Relaxed structures: CuCNS

In CuCNS, every Cu atom was replaced by Ag or Au. Each began in the structure of CuCNS, and the atoms and the lattice relaxed within its symmetry.

AgCNS (R3m), relaxed in HSE06 (VASP):
{"group": "R3m", "cell": {"a": 4.332, "c": 17.374}, "sites": [["Ag", "3a", 0, 0, 0.995], ["C", "3a", 0, 0, 0.1897], ["N", "3a", 0, 0, 0.1228], ["S", "3a", 0, 0, 0.2848]]}

AgCNS (R3m), relaxed in PBEsol (VASP):
{"group": "R3m", "cell": {"a": 4.165, "c": 17.267}, "sites": [["Ag", "3a", 0, 0, 0.9975], ["C", "3a", 0, 0, 0.189], ["N", "3a", 0, 0, 0.1211], ["S", "3a", 0, 0, 0.2848]]}

AuCNS (R3m), unstable to distortion according to a learned potential, relaxed in HSE06 (VASP):
{"group": "R3m", "cell": {"a": 4.185, "c": 17.369}, "sites": [["Au", "3a", 0, 0, 0.0013], ["C", "3a", 0, 0, 0.8116], ["N", "3a", 0, 0, 0.8784], ["S", "3a", 0, 0, 0.7164]]}

AuCNS (R3m), unstable to distortion according to a learned potential, relaxed in PBEsol (VASP):
{"group": "R3m", "cell": {"a": 4.047, "c": 17.413}, "sites": [["Au", "3a", 0, 0, 0.9977], ["C", "3a", 0, 0, 0.8125], ["N", "3a", 0, 0, 0.8799], ["S", "3a", 0, 0, 0.7176]]}

AuCNS (R3m), unstable to distortion according to a learned potential, relaxed in r2SCAN (VASP):
{"group": "R3m", "cell": {"a": 4.058, "c": 17.707}, "sites": [["Au", "3a", 0, 0, 0.9957], ["C", "3a", 0, 0, 0.813], ["N", "3a", 0, 0, 0.879], ["S", "3a", 0, 0, 0.72]]}
